Sn2Mo2N5F5 (Pm)

The starting structure is that of Ta2O5 (P2/m), with Ta replaced by equal parts of Sn and Mo and O replaced by equal parts of N and F in one ordered arrangement.

VASP relaxed the cell in PBEsol, with PBE PAW potentials (N, F, Mo_sv, Sn_d), a 520 eV cutoff, Gaussian smearing of 0.1 eV. A copy was also relaxed with the machine-learned potential PET-MAD-S 1.6.

Computing times, on virtual CPUs of a shared server
Method | k-points | One run
PBEsol (VASP) | 5×8×4 | 4.4 min on 6 CPUs
PET-MAD-S 1.6 | n/a | under 1 s on 1 CPU
One run is the wall time to compute the 14-atom cell from scratch, at fixed geometry with those k-points, plus any analysis of its bands, orbitals and charges, which differs between methods.

A machine-learned potential finds that this structure, once disturbed, distorts and gains at least 10 meV per atom.

data_Sn2Mo2N5F5
_symmetry_space_group_name_H-M 'Pm'
_symmetry_Int_Tables_number 6
_cell_length_a 6.805
_cell_length_b 3.938
_cell_length_c 8.127
_cell_angle_alpha 90
_cell_angle_beta 108.32
_cell_angle_gamma 90
loop_
_atom_site_label
_atom_site_fract_x
_atom_site_fract_y
_atom_site_fract_z
N1 0.82 0.5 0.309
N2 0.5123 0 0.2778
N3 0.8883 0 0.5768
N4 0.1338 0 0.902
N5 0.476 0 0.7633
F1 0.1517 0.5 0.1676
F2 0.8788 0 0.0875
F3 0.1661 0 0.4114
F4 0.8028 0.5 0.8581
F5 0.1892 0.5 0.6592
Mo1 0.7809 0 0.3283
Mo2 0.2025 0 0.7047
Sn1 0.2123 0 0.1703
Sn2 0.7853 0 0.7841

At 0 K, PET-MAD-S 1.6 finds it unstable, with imaginary vibration at the zone centre (down to 585i cm⁻¹).

Method | Band gap (eV) | Formation energy (eV/atom) | Volume per atom (Å³)
PBEsol | 0.22 | −0.946 | 14.77
PET-MAD-S 1.6 | n/a | −1.044 | 15.02